Tetragonal Sc2V2GeSi from first principles

This crystal was built from Hf2V2GeSi (P4mm; itself made from HfVSi by substitution) by replacing Hf by Sc.

VASP relaxed the cell in PBE, with PBE PAW potentials (Si, Sc_sv, V_sv, Ge_d), a 500 eV cutoff, Gaussian smearing of 0.1 eV. A copy was also relaxed with the machine-learned potential PET-OMat-S, r2SCAN (our DFT code) and PBEsol (our DFT code).

Computing times, on virtual CPUs of a shared Intel Xeon (Granite Rapids) server
Method | k-points | One run
PBE (VASP) | 10×10×5 | not given
PBEsol (our DFT code) | 10×10×5 | 3.4 min on 1 CPU
r2SCAN (our DFT code) | 10×10×5 | 2.3 min on 2 CPUs
PET-OMat-S | n/a | under 1 s on 1 CPU
One run is the wall time to compute the 6-atom cell from scratch, at fixed geometry with those k-points, plus any analysis of its bands, orbitals and charges, which differs between methods.

The density of states is a broadened average over interpolated bands, and can be 20% or more from the value at the Fermi level itself. The spins were started parallel, and another order may lie lower.

Formation energy (eV/atom): PBE gives −0.627, PET-OMat-S gives −0.631, r2SCAN gives −0.703, PBEsol gives −0.671
Spin moment per atom (μB): PBE gives 0.15, r2SCAN gives 0.18, PBEsol gives 0.10
Volume per atom (Å³): PBE gives 16.95, PET-OMat-S gives 16.92, r2SCAN gives 16.79, PBEsol gives 16.35
Density of states at E_F (states/eV per atom): PBE gives 0.89, r2SCAN gives 0.55, PBEsol gives 1.00

It has no band gap in PBE, and the states at the Fermi level are mainly V d and Sc d.

At 0 K, PET-OMat-S finds almost no stiffness against one strain.

The crystal is tetragonal (P4mm). Its primitive cell in POSCAR format:
Sc2V2GeSi
1.0
3.7581 0 0
0 -3.7581 0
0 0 -7.2006
Si V Ge Sc
1 2 1 2
Direct
0.5 0.5 0.7553
0 0.5 0.9957
0.5 0 0.9957
0 0 0.2481
0 0 0.6531
0.5 0.5 0.3522